Ca2Zn3 (P-3m1)

This crystal was modelled from Sr2Zn3 (P-3m1) by replacing Sr by Ca.

The geometry is from r2SCAN (our DFT code, 500 eV cutoff) under symmetry constraints. Values from PBEsol (our DFT code) follow a separate relaxation.

Computing times, on virtual CPUs of a shared AMD EPYC server
Method | k-points | One run
r2SCAN (our DFT code) | 10×10×4 | 33 s on 1 CPU
PBEsol (our DFT code) | 10×10×4 | 17 s on 1 CPU
rSCAN (GPAW) | 10×10×4 | not given
mTASK (VASP) | 10×10×4 | not given
HSE06 (our DFT code) | 8×8×3 | 39 s on 2 CPUs
HSEsol+SOC (our DFT code) | 8×8×3 | 97 s on 8 CPUs
One run is the wall time to compute the 5-atom cell from scratch, at fixed geometry with those k-points, plus any analysis of its bands, orbitals and charges, which differs between methods.

The plasma energy is the unscreened one, from the bands' slopes on the Fermi surface, which was sampled on a fine grid of its own, and not on the k-mesh. It is not the plasmon's energy, which is shifted by transitions between bands. Among metals that have been measured, Drude fits to optical data mostly come within 10% of such values for simple and noble metals. They are up to about 40% lower for transition metals and their compounds, and lower still for strongly correlated ones. The mean over directions is a root mean square. The resistivity is only the part that phonons cause in a perfect, ordered crystal, by the Boltzmann equation with harmonic phonons and no thermal expansion. In tests, half of 74 compounds measured 1.1 to 2 times r2SCAN's value, or 1.2 to 2.1 times PBEsol's, in part from their defects. A quarter measured more, carbides often several times as much, and a few about a third less than was computed. The mean over directions is the inverse of the mean conductivity, and is near a polycrystal's value.

The crystal is trigonal (P-3m1). Its primitive cell in extended XYZ format, in Å:
5
Lattice="4.2492 0 0 -2.1246 3.68 0 0 0 8.2773" pbc="T T T"
Zn 0 0 0
Zn 0 2.453 7.677
Zn 2.125 1.227 0.6
Ca 0 2.453 2.492
Ca 2.125 1.227 5.785

Property | r2SCAN | PBEsol
Formation energy (eV/atom) | −0.197 | −0.162
Volume per atom (Å³) | 25.89 | 25.05
Resistivity from phonons at 300 K (mean over directions), in μΩ cm | 16.2 | 17.0
Drude plasma energy (mean over directions), in eV | 5.18 | 5.01

It has no band gap in r2SCAN, and the states at the Fermi level are mainly Zn p and Ca d. It has none in HSE06 or HSEsol+SOC either.

At 0 K, r2SCAN finds no imaginary vibration in a supercell of 160 atoms.